Relaxed structures: Zr2SiGeO8

In Zr2SiGeO8, every Zr atom was replaced by Ti or Hf. Each began in the structure of Zr2SiGeO8, and the atoms and the lattice relaxed within its symmetry.

Zr2SiGeO8 (I-4m2), relaxed in HSE06 (VASP):
{"group": "I-4m2", "cell": {"a": 6.663, "c": 6.112}, "sites": [["Ge", "2b", 0, 0, 0.5], ["O", "8i", 0, 0.1884, 0.3054], ["O", "8i", 0, 0.3174, 0.9275], ["Si", "2d", 0, 0.5, 0.75], ["Zr", "2a", 0, 0, 0], ["Zr", "2c", 0, 0.5, 0.25]]}

Zr2SiGeO8 (I-4m2), relaxed in PBEsol (VASP):
{"group": "I-4m2", "cell": {"a": 6.667, "c": 6.122}, "sites": [["Ge", "2b", 0, 0, 0.5], ["O", "8i", 0, 0.1887, 0.3035], ["O", "8i", 0, 0.3169, 0.9292], ["Si", "2d", 0, 0.5, 0.75], ["Zr", "2a", 0, 0, 0], ["Zr", "2c", 0, 0.5, 0.25]]}

Zr2SiGeO8 (I-4m2), relaxed in TPSS (VASP):
{"group": "I-4m2", "cell": {"a": 6.722, "c": 6.178}, "sites": [["Ge", "2b", 0, 0, 0.5], ["O", "8i", 0, 0.1892, 0.3007], ["O", "8i", 0, 0.3178, 0.928], ["Si", "2d", 0, 0.5, 0.75], ["Zr", "2a", 0, 0, 0], ["Zr", "2c", 0, 0.5, 0.25]]}

Ti2SiGeO8 (I-4m2), relaxed in PBEsol (VASP):
{"group": "I-4m2", "cell": {"a": 6.319, "c": 6.059}, "sites": [["Ge", "2b", 0, 0, 0.5], ["O", "8i", 0, 0.1951, 0.2984], ["O", "8i", 0, 0.3096, 0.933], ["Si", "2d", 0, 0.5, 0.75], ["Ti", "2a", 0, 0, 0], ["Ti", "2c", 0, 0.5, 0.25]]}

Ti2SiGeO8 (I-4m2), relaxed in SCAN+rVV10 (VASP):
{"group": "I-4m2", "cell": {"a": 6.298, "c": 6.071}, "sites": [["Ge", "2b", 0, 0, 0.5], ["O", "8i", 0, 0.196, 0.3008], ["O", "8i", 0, 0.3091, 0.9301], ["Si", "2d", 0, 0.5, 0.75], ["Ti", "2a", 0, 0, 0], ["Ti", "2c", 0, 0.5, 0.25]]}

Ti2SiGeO8 (I-4m2), relaxed in TPSS (VASP):
{"group": "I-4m2", "cell": {"a": 6.383, "c": 6.1}, "sites": [["Ge", "2b", 0, 0, 0.5], ["O", "8i", 0, 0.1946, 0.2944], ["O", "8i", 0, 0.3115, 0.9327], ["Si", "2d", 0, 0.5, 0.75], ["Ti", "2a", 0, 0, 0], ["Ti", "2c", 0, 0.5, 0.25]]}

Hf2SiGeO8 (I-4m2), relaxed in HSE06 (VASP):
{"group": "I-4m2", "cell": {"a": 6.607, "c": 6.086}, "sites": [["Ge", "2b", 0, 0, 0.5], ["Hf", "2a", 0, 0, 0], ["Hf", "2c", 0, 0.5, 0.25], ["O", "8i", 0, 0.189, 0.3038], ["O", "8i", 0, 0.3167, 0.929], ["Si", "2d", 0, 0.5, 0.75]]}

Hf2SiGeO8 (I-4m2), relaxed in SCAN+rVV10 (VASP):
{"group": "I-4m2", "cell": {"a": 6.573, "c": 6.096}, "sites": [["Ge", "2b", 0, 0, 0.5], ["Hf", "2a", 0, 0, 0], ["Hf", "2c", 0, 0.5, 0.25], ["O", "8i", 0, 0.1899, 0.3033], ["O", "8i", 0, 0.3157, 0.9286], ["Si", "2d", 0, 0.5, 0.75]]}

Hf2SiGeO8 (I-4m2), relaxed in TPSS (VASP):
{"group": "I-4m2", "cell": {"a": 6.666, "c": 6.154}, "sites": [["Ge", "2b", 0, 0, 0.5], ["Hf", "2a", 0, 0, 0], ["Hf", "2c", 0, 0.5, 0.25], ["O", "8i", 0, 0.1897, 0.2991], ["O", "8i", 0, 0.3171, 0.9295], ["Si", "2d", 0, 0.5, 0.75]]}

Ti2SiGeO8 (I-4m2), held on the lattice of Zr2SiGeO8, relaxed in HSE06 (VASP):
{"group": "I-4m2", "cell": {"a": 6.663, "c": 6.112}, "sites": [["Ge", "2b", 0, 0, 0.5], ["O", "8i", 0, 0.1884, 0.2957], ["O", "8i", 0, 0.3179, 0.9353], ["Si", "2d", 0, 0.5, 0.75], ["Ti", "2a", 0, 0, 0], ["Ti", "2c", 0, 0.5, 0.25]]}

Ti2SiGeO8 (I-4m2), held on the lattice of Zr2SiGeO8, relaxed in PBEsol (VASP):
{"group": "I-4m2", "cell": {"a": 6.667, "c": 6.122}, "sites": [["Ge", "2b", 0, 0, 0.5], ["O", "8i", 0, 0.1888, 0.2938], ["O", "8i", 0, 0.3173, 0.9366], ["Si", "2d", 0, 0.5, 0.75], ["Ti", "2a", 0, 0, 0], ["Ti", "2c", 0, 0.5, 0.25]]}

Ti2SiGeO8 (I-4m2), held on the lattice of Zr2SiGeO8, relaxed in r2SCAN (VASP):
{"group": "I-4m2", "cell": {"a": 6.675, "c": 6.137}, "sites": [["Ge", "2b", 0, 0, 0.5], ["O", "8i", 0, 0.1894, 0.2963], ["O", "8i", 0, 0.3172, 0.9338], ["Si", "2d", 0, 0.5, 0.75], ["Ti", "2a", 0, 0, 0], ["Ti", "2c", 0, 0.5, 0.25]]}

Ti2SiGeO8 (I-4m2), held on the lattice of Zr2SiGeO8, relaxed in SCAN+rVV10 (VASP):
{"group": "I-4m2", "cell": {"a": 6.653, "c": 6.127}, "sites": [["Ge", "2b", 0, 0, 0.5], ["O", "8i", 0, 0.1897, 0.2963], ["O", "8i", 0, 0.3168, 0.9338], ["Si", "2d", 0, 0.5, 0.75], ["Ti", "2a", 0, 0, 0], ["Ti", "2c", 0, 0.5, 0.25]]}

Ti2SiGeO8 (I-4m2), held on the lattice of Zr2SiGeO8, relaxed in TPSS (VASP):
{"group": "I-4m2", "cell": {"a": 6.722, "c": 6.178}, "sites": [["Ge", "2b", 0, 0, 0.5], ["O", "8i", 0, 0.189, 0.291], ["O", "8i", 0, 0.3186, 0.9354], ["Si", "2d", 0, 0.5, 0.75], ["Ti", "2a", 0, 0, 0], ["Ti", "2c", 0, 0.5, 0.25]]}
